Relaxed structures: ZrTi2SnSe8

One point defect at a time was put into a sheet of ZrTi2SnSe8: Ti vacancy; Se vacancy (next to 1 Sn and 2 Ti). The perfect cell has 24 atoms. Its lattice was held, and the atoms relaxed.

A sheet of ZrTi2SnSe8, relaxed in r2SCAN (VASP):
24
Lattice="-6.4429 7.4294 0 -6.4429 -7.4294 0 0 0 16.1685" pbc="T T F"
Se -10.842 -1.84 6.52
Se -4.399 -1.84 6.52
Se -10.842 1.84 6.52
Se -4.399 1.84 6.52
Se -7.451 -3.715 6.596
Se -7.449 0 6.562
Se -1.006 0 6.562
Se -7.451 3.715 6.596
Ti -6.443 -5.607 8.084
Sn -3.221 -3.715 8.084
Ti -6.443 -1.822 8.084
Zr -9.664 0 8.084
Zr -3.221 0 8.084
Ti -6.443 1.822 8.084
Sn -3.221 3.715 8.084
Ti -6.443 5.607 8.084
Se -5.435 -3.715 9.573
Se -8.487 -1.84 9.649
Se -2.044 -1.84 9.649
Se -11.88 0 9.607
Se -5.437 0 9.607
Se -8.487 1.84 9.649
Se -2.044 1.84 9.649
Se -5.435 3.715 9.573

A sheet of ZrTi2SnSe8, relaxed in PBEsol (VASP):
24
Lattice="-6.3291 7.2875 0 -6.3291 -7.2875 0 0 0 16.1685" pbc="T T F"
Se -10.667 -1.785 6.493
Se -4.337 -1.785 6.493
Se -7.325 0 6.539
Se -0.996 0 6.539
Se -10.667 1.785 6.493
Se -4.337 1.785 6.493
Se -7.289 -3.644 6.573
Se -7.289 3.644 6.573
Ti -6.329 -5.504 8.084
Sn -3.165 -3.644 8.084
Ti -6.329 -1.783 8.084
Zr -9.494 0 8.084
Zr -3.165 0 8.084
Ti -6.329 1.783 8.084
Sn -3.165 3.644 8.084
Ti -6.329 5.504 8.084
Se -5.369 -3.644 9.595
Se -11.662 0 9.63
Se -5.333 0 9.63
Se -5.369 3.644 9.595
Se -8.321 -1.785 9.675
Se -1.992 -1.785 9.675
Se -8.321 1.785 9.675
Se -1.992 1.785 9.675

A neutral Ti vacancy in a sheet of ZrTi2SnSe8, 24-atom cell, relaxed in r2SCAN (VASP):
23
Lattice="-6.4429 7.4294 0 -6.4429 -7.4294 0 0 0 16.1685" pbc="T T F"
Se -10.54 1.862 5.888
Se -7.236 0.093 6.369
Se -10.76 -2.14 6.498
Se -7.345 3.671 6.457
Se -4.253 -1.587 6.651
Se -4.155 1.776 6.828
Se -7.094 -3.792 7.109
Se -0.777 0.142 7.178
Zr -9.742 0.041 7.47
Sn -3.332 -3.815 7.703
Ti -6.443 -1.494 8.084
Ti -6.443 1.875 8.084
Ti -6.443 5.306 8.084
Sn -9.553 -3.815 8.466
Zr -3.143 0.041 8.698
Se -12.109 0.142 8.991
Se -5.792 -3.792 9.059
Se -8.73 1.776 9.341
Se -8.633 -1.587 9.518
Se -2.125 -2.14 9.671
Se -5.541 3.671 9.711
Se -5.65 0.093 9.799
Se -2.346 1.862 10.28

A neutral Ti vacancy in a sheet of ZrTi2SnSe8, 24-atom cell, relaxed in PBEsol (VASP) (doubtful: this method may have relaxed the cell to another structure than the given one):
23
Lattice="-6.3291 7.2875 0 -6.3291 -7.2875 0 0 0 16.1685" pbc="T T F"
Se -10.402 1.774 6.011
Se -7.158 0.079 6.391
Se -10.636 -2.025 6.479
Se -7.203 3.627 6.459
Se -4.273 -1.56 6.551
Se -4.177 1.803 6.713
Se -1.132 -0.083 6.751
Se -6.954 -3.791 7.097
Zr -9.56 0.009 7.665
Sn -9.555 3.564 7.729
Ti -6.329 -1.46 8.084
Ti -6.329 1.929 8.084
Ti -6.329 5.533 8.084
Sn -3.103 3.564 8.439
Zr -3.098 0.009 8.504
Se -5.704 -3.791 9.071
Se -11.526 -0.083 9.418
Se -8.481 1.803 9.455
Se -8.385 -1.56 9.618
Se -2.022 -2.025 9.69
Se -5.456 3.627 9.709
Se -5.5 0.079 9.778
Se -2.256 1.774 10.157

A neutral Se vacancy (next to 1 Sn and 2 Ti) in a sheet of ZrTi2SnSe8, 24-atom cell, relaxed in r2SCAN (VASP):
23
Lattice="-6.4429 7.4294 0 -6.4429 -7.4294 0 0 0 16.1685" pbc="T T F"
Se -4.456 -1.637 6.367
Se -10.899 1.637 6.367
Se -7.511 -3.715 6.505
Se -0.985 -0.133 6.597
Se -7.428 0.133 6.597
Se -10.984 -1.865 6.688
Se -4.541 1.865 6.688
Sn -9.604 3.715 7.691
Ti -6.382 -5.481 7.892
Ti -6.382 -1.948 7.892
Zr -9.576 0.002 8.104
Zr -3.133 -0.002 8.104
Sn -3.351 3.715 8.203
Ti -6.376 1.509 8.438
Ti -6.376 5.92 8.438
Se -5.29 -3.715 9.357
Se -8.461 -1.887 9.586
Se -2.019 1.887 9.586
Se -5.664 3.715 9.568
Se -2.072 -1.78 9.673
Se -5.375 -0.235 9.718
Se -11.818 0.235 9.718
Se -8.515 1.78 9.673

A neutral Se vacancy (next to 1 Sn and 2 Ti) in a sheet of ZrTi2SnSe8, 24-atom cell, relaxed in PBEsol (VASP):
23
Lattice="-6.3291 7.2875 0 -6.3291 -7.2875 0 0 0 16.1685" pbc="T T F"
Se -4.371 -1.596 6.341
Se -10.7 1.596 6.341
Se -7.381 -3.644 6.503
Se -0.96 -0.136 6.575
Se -7.289 0.136 6.575
Se -10.819 -1.826 6.672
Se -4.49 1.826 6.672
Sn -9.416 3.644 7.699
Ti -6.261 -5.385 7.889
Ti -6.261 -1.903 7.889
Zr -9.405 -0.015 8.094
Zr -3.076 0.015 8.094
Sn -3.284 3.644 8.218
Ti -6.275 1.479 8.435
Ti -6.275 5.808 8.435
Se -5.189 -3.644 9.377
Se -8.279 -1.834 9.614
Se -1.95 1.834 9.614
Se -5.597 3.644 9.58
Se -2.056 -1.746 9.694
Se -5.275 -0.248 9.724
Se -11.604 0.248 9.724
Se -8.386 1.746 9.694
